Relaxed structures: WMo2S5Te

In WMo2S5Te, every Mo atom was replaced by Ti or Ta. Each began in the structure of WMo2S5Te, and the atoms and the lattice relaxed within its symmetry.

WMo2S5Te (P3m1), relaxed in rVV10 (our DFT code):
{"group": "P3m1", "cell": {"a": 3.277, "c": 19.012}, "sites": [["Mo", "1b", "1/3", "2/3", 0.6826], ["Mo", "1c", "2/3", "1/3", 0.3242], ["S", "1a", 0, 0, 0.7627], ["S", "1b", "1/3", "2/3", 0.2423], ["S", "1b", "1/3", "2/3", 0.406], ["S", "1c", "2/3", "1/3", 0.0841], ["S", "1c", "2/3", "1/3", 0.9197], ["Te", "1a", 0, 0, 0.5785], ["W", "1a", 0, 0, 0.0019]]}

WMo2S5Te (P3m1), relaxed in LDA (VASP):
{"group": "P3m1", "cell": {"a": 3.185, "c": 18.461}, "sites": [["Mo", "1b", "1/3", "2/3", 0.6822], ["Mo", "1c", "2/3", "1/3", 0.3248], ["S", "1a", 0, 0, 0.7635], ["S", "1b", "1/3", "2/3", 0.2416], ["S", "1b", "1/3", "2/3", 0.4078], ["S", "1c", "2/3", "1/3", 0.0855], ["S", "1c", "2/3", "1/3", 0.9181], ["Te", "1a", 0, 0, 0.5766], ["W", "1a", 0, 0, 0.0019]]}

WTi2S5Te (P3m1), spin-polarized, relaxed in LDA (VASP):
{"group": "P3m1", "cell": {"a": 3.239, "c": 18.12}, "sites": [["S", "1a", 0, 0, 0.7642], ["S", "1b", "1/3", "2/3", 0.2416], ["S", "1b", "1/3", "2/3", 0.4074], ["S", "1c", "2/3", "1/3", 0.0862], ["S", "1c", "2/3", "1/3", 0.918], ["Te", "1a", 0, 0, 0.5717], ["Ti", "1b", "1/3", "2/3", 0.6864], ["Ti", "1c", "2/3", "1/3", 0.3244], ["W", "1a", 0, 0, 0.0021]]}

WTi2S5Te (P3m1), spin-polarized, relaxed in r2SCAN+D3(BJ) (VASP):
{"group": "P3m1", "cell": {"a": 3.309, "c": 18.634}, "sites": [["S", "1a", 0, 0, 0.7611], ["S", "1b", "1/3", "2/3", 0.2438], ["S", "1b", "1/3", "2/3", 0.4047], ["S", "1c", "2/3", "1/3", 0.0826], ["S", "1c", "2/3", "1/3", 0.9201], ["Te", "1a", 0, 0, 0.5776], ["Ti", "1b", "1/3", "2/3", 0.6866], ["Ti", "1c", "2/3", "1/3", 0.3241], ["W", "1a", 0, 0, 0.0014]]}

WTa2S5Te (P3m1), relaxed in LDA (VASP):
{"group": "P3m1", "cell": {"a": 3.233, "c": 18.419}, "sites": [["S", "1a", 0, 0, 0.7691], ["S", "1b", "1/3", "2/3", 0.2383], ["S", "1b", "1/3", "2/3", 0.4086], ["S", "1c", "2/3", "1/3", 0.0855], ["S", "1c", "2/3", "1/3", 0.9198], ["Ta", "1b", "1/3", "2/3", 0.6864], ["Ta", "1c", "2/3", "1/3", 0.3233], ["Te", "1a", 0, 0, 0.5683], ["W", "1a", 0, 0, 0.0026]]}

WTi2S5Te (P3m1), held on the lattice of WMo2S5Te, spin-polarized, relaxed in rVV10 (our DFT code):
{"group": "P3m1", "cell": {"a": 3.278, "c": 19.003}, "sites": [["S", "1a", 0, 0, 0.7645], ["S", "1b", "1/3", "2/3", 0.2424], ["S", "1b", "1/3", "2/3", 0.4039], ["S", "1c", "2/3", "1/3", 0.0841], ["S", "1c", "2/3", "1/3", 0.9198], ["Te", "1a", 0, 0, 0.573], ["Ti", "1b", "1/3", "2/3", 0.6895], ["Ti", "1c", "2/3", "1/3", 0.3228], ["W", "1a", 0, 0, 0.002]]}

WTi2S5Te (P3m1), held on the lattice of WMo2S5Te, spin-polarized, relaxed in LDA (VASP):
{"group": "P3m1", "cell": {"a": 3.186, "c": 18.451}, "sites": [["S", "1a", 0, 0, 0.7654], ["S", "1b", "1/3", "2/3", 0.2428], ["S", "1b", "1/3", "2/3", 0.4075], ["S", "1c", "2/3", "1/3", 0.0848], ["S", "1c", "2/3", "1/3", 0.9174], ["Te", "1a", 0, 0, 0.5705], ["Ti", "1b", "1/3", "2/3", 0.688], ["Ti", "1c", "2/3", "1/3", 0.3247], ["W", "1a", 0, 0, 0.001]]}

WTi2S5Te (P3m1), held on the lattice of WMo2S5Te, spin-polarized, relaxed in r2SCAN+D3(BJ) (VASP):
{"group": "P3m1", "cell": {"a": 3.227, "c": 18.886}, "sites": [["S", "1a", 0, 0, 0.7646], ["S", "1b", "1/3", "2/3", 0.2431], ["S", "1b", "1/3", "2/3", 0.404], ["S", "1c", "2/3", "1/3", 0.0831], ["S", "1c", "2/3", "1/3", 0.9201], ["Te", "1a", 0, 0, 0.5731], ["Ti", "1b", "1/3", "2/3", 0.6894], ["Ti", "1c", "2/3", "1/3", 0.3232], ["W", "1a", 0, 0, 0.0015]]}
